Relaxed structures: AuCu3Sn4

In AuCu3Sn4, every Cu atom was replaced by Ni or Ag. Each began in the structure of AuCu3Sn4, and the atoms and the lattice relaxed within its symmetry.

AuAg3Sn4 (P2/m), held on the lattice of AuCu3Sn4, relaxed in PBEsol (Quantum ESPRESSO):
{"group": "P2/m", "cell": {"a": 5.116, "b": 4.182, "c": 7.228, "beta": 90.35}, "sites": [["Ag", "1a", 0, 0, 0], ["Ag", "1d", 0.5, 0, 0], ["Ag", "1f", 0, 0.5, 0.5], ["Au", "1h", 0.5, 0.5, 0.5], ["Sn", "2m", 0.2512, 0, 0.6672], ["Sn", "2n", 0.2527, 0.5, 0.1655]]}
